Crystal record: RbCaVI6 (P312)

This crystal was modelled from RbCaVCl6 (P312) by replacing Cl by I.

How was it computed?
VASP relaxed the cell in r2SCAN, with PBE PAW potentials (Ca_sv, V_sv, Rb_sv, I), a 500 eV cutoff, Gaussian smearing of 0.1 eV. A copy was also relaxed with PBEsol (VASP) and the machine-learned potential PET-OMat-S.

Computing times, on virtual CPUs of a shared Intel Xeon server
Method | k-points | One run
r2SCAN (VASP) | 6×6×5 | not given
r2SCAN (GPAW) | 6×6×5 | 4.3 min on 8 CPUs
PBEsol (VASP) | 6×6×5 | not given
HSE06 (VASP) | 3×3×3 | not given
PET-OMat-S | n/a | under 1 s on 1 CPU
One run is the wall time to compute the 9-atom cell from scratch, at fixed geometry with those k-points, plus any analysis of its bands, orbitals and charges, which differs between methods.

r2SCAN often misses the gap of magnetic compounds like this one. The formation energy's elemental references include the I2 molecule. The density of states is a broadened average over interpolated bands, and can be 20% or more from the value at the Fermi level itself. The spins were started parallel, and another order may lie lower.

Where are the atoms?
data_RbCaVI6
_symmetry_space_group_name_H-M 'P312'
_symmetry_Int_Tables_number 149
_cell_length_a 7.7
_cell_length_b 7.7
_cell_length_c 7.985
_cell_angle_alpha 90
_cell_angle_beta 90
_cell_angle_gamma 120
loop_
_atom_site_label
_atom_site_fract_x
_atom_site_fract_y
_atom_site_fract_z
I1 0.6487 0.0313 0.2926
Ca1 0.3333 0.6667 0.5
V1 0.6667 0.3333 0.5
Rb1 0 0 0

What does the calculation predict?
Property | r2SCAN | PBEsol | PET-OMat-S
Formation energy (eV/atom) | −1.424 | −1.231 | −1.196
Spin moment per atom (μB) | 0.22 | 0.22 | n/a
Volume per atom (Å³) | 45.55 | 43.79 | 46.97
Bulk modulus (GPa) | n/a | n/a | 9
Density of states within 0.4 eV of E_F (states/eV per atom) | 0.42 | 0.46 | n/a

It has no band gap in r2SCAN, and the states at the Fermi level are mainly V d. PBEsol+DMFT in the program w2dynamics has no result, as its self-consistent loop didn't settle.

What is known of its stability?
At 0 K, PET-OMat-S finds no imaginary vibration in a supercell of 72 atoms.